Relaxed structures: Hf3Ge2

Films of Hf3Ge2 with (100) faces were cut to different thicknesses. Each has the bulk's composition, and bare surfaces. The in-plane lattice was held at the bulk's, and all atoms relaxed.

The (100) surface of Hf3Ge2 (P4/mbm), 3.6 Å film, relaxed in PBEsol (Quantum ESPRESSO):
5
Lattice="7.0884 0 0 0 3.6459 0 0 0 15.4208" pbc="T T F"
Ge 0.813 0 6.682
Hf 5.801 1.823 6.729
Hf 3.544 0 7.71
Ge 6.276 0 8.739
Hf 1.288 1.823 8.692

The (100) surface of Hf3Ge2 (P4/mbm), 10.7 Å film, relaxed in PBEsol (Quantum ESPRESSO):
15
Lattice="7.0884 0 0 0 3.6459 0 0 0 22.5216" pbc="T T F"
Hf 5.819 1.823 6.652
Ge 0.843 0 6.76
Hf 3.522 0 7.687
Ge 6.16 0 8.651
Hf 1.195 1.823 8.933
Hf 4.725 1.823 10.032
Ge 2.614 0 10.339
Hf 0 0 11.261
Ge 4.475 0 12.182
Hf 2.363 1.823 12.49
Hf 5.894 1.823 13.588
Ge 0.928 0 13.87
Hf 3.567 0 14.835
Ge 6.246 0 15.762
Hf 1.27 1.823 15.869
